Computed properties of HfSn4S9Se (Cm)

The starting structure is that of SnS2 (P-3m1), with 1/10 of the S replaced by Se and 1/5 of the Sn replaced by Hf in one ordered arrangement.

How was it computed?
We optimised the atoms and lattice with plane-wave r2SCAN+D3(BJ) in our DFT code, keeping the symmetry. We then ran the hybrid HSE06+D3(BJ) (our DFT code) on the result. For comparison we relaxed it with rVV10 (our DFT code).

Computing times, on virtual CPUs of a shared AMD EPYC server
Method | k-points | One run
r2SCAN+D3(BJ) (our DFT code) | 7×3×7 | 2.5 min on 2 CPUs
r2SCAN+D3(BJ) (VASP) | 7×3×7 | not given
rVV10 (our DFT code) | 7×3×7 | 2.8 min on 1 CPU
r2SCAN+D3(BJ)-ATM (our DFT code) | 7×3×7 | 90 s on 2 CPUs
HSE06+D3(BJ) (our DFT code) | 4×2×4 | 2.1 min on 2 CPUs
HSEsol (our DFT code) | 4×2×4 | 2.2 min on 2 CPUs
One run is the wall time to compute the 15-atom cell from scratch, at fixed geometry with those k-points, plus any analysis of its bands, orbitals and charges, which differs between methods. Semilocal runs correct the energies, forces and stresses of HSE06+D3(BJ) (our DFT code) and HSEsol (our DFT code) for a coarse k-mesh, and a single run's time leaves them out.

The formation energy's elemental references include the S8 molecule. The HSE06+D3(BJ) k-mesh is coarse, which can put its gap about 0.05 eV off.

Where are the atoms?
Monoclinic, Cm (No. 8), with a = 22.479 Å, b = 3.666 Å, c = 8.772 Å, β = 104.7°
S 2a (0.0170, 0, 0.723), 2a (0.3817, 0, 0.476), 2a (0.9812, 0, 0.279), 2a (0.2186, 0, 0.327), 2a (0.5823, 0, 0.079), 2a (0.8171, 0, 0.117), 2a (0.1818, 0, 0.883), 2a (0.4178, 0, 0.920), 2a (0.7837, 0, 0.683)
Se 2a (0.6160, 0, 0.508)
Sn 2a (0.0001, 0, 0.002), 2a (0.5993, 0, 0.799), 2a (0.7997, 0, 0.396), 2a (0.3992, 0, 0.196)
Hf 2a (0.2045, 0, 0.613)

Hf has 4 S at 2.52 to 2.61 and 2 Se at 2.69 Å.

What does the calculation predict?
Property | Method and value
Band gap (eV) | r2SCAN+D3(BJ) gives 0.94, HSE06+D3(BJ) gives 1.43, rVV10 gives 0.44
Formation energy (eV/atom) | r2SCAN+D3(BJ) gives −0.805, rVV10 gives −0.679
Volume per atom (Å³) | r2SCAN+D3(BJ) gives 23.31, rVV10 gives 23.88
Harmonic-mean electron mass (m_e) | rVV10 gives 0.684

In r2SCAN+D3(BJ) the gap is indirect; the valence edge is mainly Se p and S p; the conduction edge is mainly S p, Sn s and Hf d.